Relaxed structures: HfVCo4

One point defect at a time was put into HfVCo4: V vacancy; Co vacancy; Hf vacancy. The perfect cell has 24 atoms. Its lattice was held, and the atoms relaxed.

HfVCo4 (F-43m), spin-polarized, relaxed in PBEsol:
{"group": "F-43m", "cell": {"a": 6.612}, "sites": [["Co", "16e", 0.1248, 0.1248, 0.3752], ["Hf", "4a", 0, 0, 0], ["V", "4d", 0.25, 0.25, 0.75]]}

HfVCo4 (F-43m), spin-polarized, relaxed in r2SCAN (doubtful):
{"group": "F-43m", "cell": {"a": 6.756}, "sites": [["Co", "16e", 0.1245, 0.1245, 0.3755], ["Hf", "4a", 0, 0, 0], ["V", "4d", 0.25, 0.25, 0.75]]}

A neutral V vacancy in HfVCo4 (F-43m), 24-atom cell, spin-polarized, relaxed in PBEsol:
{"group": "P-43m", "cell": {"a": 6.612}, "sites": [["Co", "4e", 0.123, 0.123, 0.123], ["Co", "12i", 0.1123, 0.3666, 0.3666], ["Hf", "4e", 0.2708, 0.2708, 0.7292], ["V", "3d", 0, 0, 0.5]]}

A neutral V vacancy in HfVCo4 (F-43m), 24-atom cell, spin-polarized, relaxed in r2SCAN (doubtful):
{"group": "P-43m", "cell": {"a": 6.756}, "sites": [["Co", "4e", 0.1256, 0.1256, 0.1256], ["Co", "12i", 0.1243, 0.3744, 0.3744], ["Hf", "4e", 0.2597, 0.2597, 0.7403], ["V", "3d", 0, 0, 0.5]]}

A neutral Co vacancy in HfVCo4 (F-43m), 24-atom cell, spin-polarized, relaxed in PBEsol:
{"group": "R3m", "cell": {"a": 9.351, "c": 11.452}, "sites": [["Co", "9b", 0.0825, 0.1649, 0.8007], ["Co", "9b", 0.1621, 0.0811, 0.4627], ["Co", "9b", 0.1753, 0.3506, 0.9573], ["Co", "18c", 0.0801, 0.4122, 0.7859], ["Hf", "3a", 0, 0, 0.0128], ["Hf", "9b", 0.174, 0.348, 0.3287], ["V", "3a", 0, 0, 0.2661], ["V", "9b", 0.1757, 0.3514, 0.5775]]}

A neutral Co vacancy in HfVCo4 (F-43m), 24-atom cell, spin-polarized, relaxed in r2SCAN (doubtful):
{"group": "R3m", "cell": {"a": 9.555, "c": 11.702}, "sites": [["Co", "9b", 0.082, 0.164, 0.7852], ["Co", "9b", 0.1628, 0.0814, 0.4658], ["Co", "9b", 0.1667, 0.3334, 0.9576], ["Co", "18c", 0.0817, 0.4142, 0.7917], ["Hf", "3a", 0, 0, 0.0007], ["Hf", "9b", 0.0018, 0.5009, 0.0009], ["V", "3a", 0, 0, 0.25], ["V", "9b", 0.1701, 0.3401, 0.582]]}

A neutral Hf vacancy in HfVCo4 (F-43m), 24-atom cell, spin-polarized, relaxed in PBEsol:
{"group": "P-43m", "cell": {"a": 6.612}, "sites": [["Co", "4e", 0.3762, 0.3762, 0.3762], ["Co", "12i", 0.1241, 0.1241, 0.3717], ["Hf", "3c", 0, 0.5, 0.5], ["V", "4e", 0.2156, 0.2156, 0.7844]]}

A neutral Hf vacancy in HfVCo4 (F-43m), 24-atom cell, spin-polarized, relaxed in r2SCAN (doubtful):
{"group": "P-43m", "cell": {"a": 6.756}, "sites": [["Co", "4e", 0.3755, 0.3755, 0.3755], ["Co", "12i", 0.1227, 0.1227, 0.3728], ["Hf", "3c", 0, 0.5, 0.5], ["V", "4e", 0.228, 0.228, 0.772]]}
